Magnetic moments of LuFe6Ge6 (P6/mmm)

The starting structure is Materials Project mp-18450.

Method
VASP relaxed the atoms and the lattice in PBE, with PBE PAW potentials (Fe_pv, Ge_d, Lu_3), a 520 eV cutoff, Gaussian smearing of 0.1 eV and 6×6×3 k-points along the computed cell's own vectors. The spins are collinear and spin–orbit coupling is left out, so no moment has an orbital part. An atom's moment is the part within a sphere round it, so the atoms' moments needn't add up to the cell's. In a test, such moments on V to Ni lay typically 0.2 to 0.4 μB from measured ordered moments. In a test, a search of spin orders like the one below ended with antiparallel spins for three in four known antiferromagnets, and with parallel ones for seven in eight ferromagnets.

Computing times, on virtual CPUs of a shared server
Method | k-points | Work | Runs | Total CPU time
PBE (VASP) | 6×6×3 | 1 cell of 13 atoms, relaxed | 8 | 13 h
A total includes any relaxation, mostly from another method's geometry, and further runs for band edges, spin states, other properties or references, whose cells and meshes can differ.

The PBE formation energy is against the pure elements, each relaxed by the same method, and has no fitted corrections. In a test on known compounds, such values lay typically 0.05 eV per atom from measured enthalpies, and over 0.18 in one case of ten. It doesn't show whether the crystal is stable against other compounds.

Structure
The crystal is hexagonal (P6/mmm). Its 13-atom cell in JSON:
{"lattice_angstrom": [[5.0756, 0.0, 0.0], [-2.5378, 4.3956, 0.0], [0.0, 0.0, 8.1135]], "species": ["Fe", "Fe", "Fe", "Fe", "Fe", "Fe", "Ge", "Ge", "Ge", "Ge", "Ge", "Ge", "Lu"], "fractional": [[0.0, 0.5, 0.2496], [0.5, 0.0, 0.2496], [0.5, 0.5, 0.2496], [0.0, 0.5, 0.7504], [0.5, 0.0, 0.7504], [0.5, 0.5, 0.7504], [0.0, 0.0, 0.3444], [0.0, 0.0, 0.6556], [0.6667, 0.3333, 0.5], [0.3333, 0.6667, 0.5], [0.6667, 0.3333, 0.0], [0.3333, 0.6667, 0.0], [0.0, 0.0, 0.0]]}

Spin moments in μB, in the same order of atoms:
PBE: 1.88 1.88 1.88 −1.88 −1.88 −1.88 −0.06 0.06 0.00 0.00 0.00 0.00 0.00

Results
Net spin moment of the 13-atom cell: PBE gives 0.00 μB
Formation energy: PBE gives −0.284 eV/atom
Volume: PBE gives 13.92 Å³ per atom

In PBE the state given has antiparallel spins that cancel, and no gap or one of under 0.1 eV. Its spins started with sizes of 3 μB on Fe. The crystal was first relaxed from a start with parallel spins, and two other patterns of signs were then tried at that geometry. The lower lay 22 meV per atom of Fe below the first state, so it was relaxed in its turn and is the one given. The first had parallel spins, with a net moment of 10.47 μB for this cell. An order that wasn't tried may lie lower. The relaxation kept the symmetry of the atoms and their starting spins. Any distortions of under 0.02 Å were then averaged out.

Experiment
The measured lattice constant a is 5.097 Å (Mazet, 2000), while PBE gives 5.076 Å. The measured lattice constant c is 8.083 Å (Mazet, 2000), while PBE gives 8.113 Å. The measured ordered moment of Fe is 1.45 μB at 295 K (quoted by Mazet et al., 2003; one of 2 reports; it includes the orbital moment), while PBE gives 1.88 μB.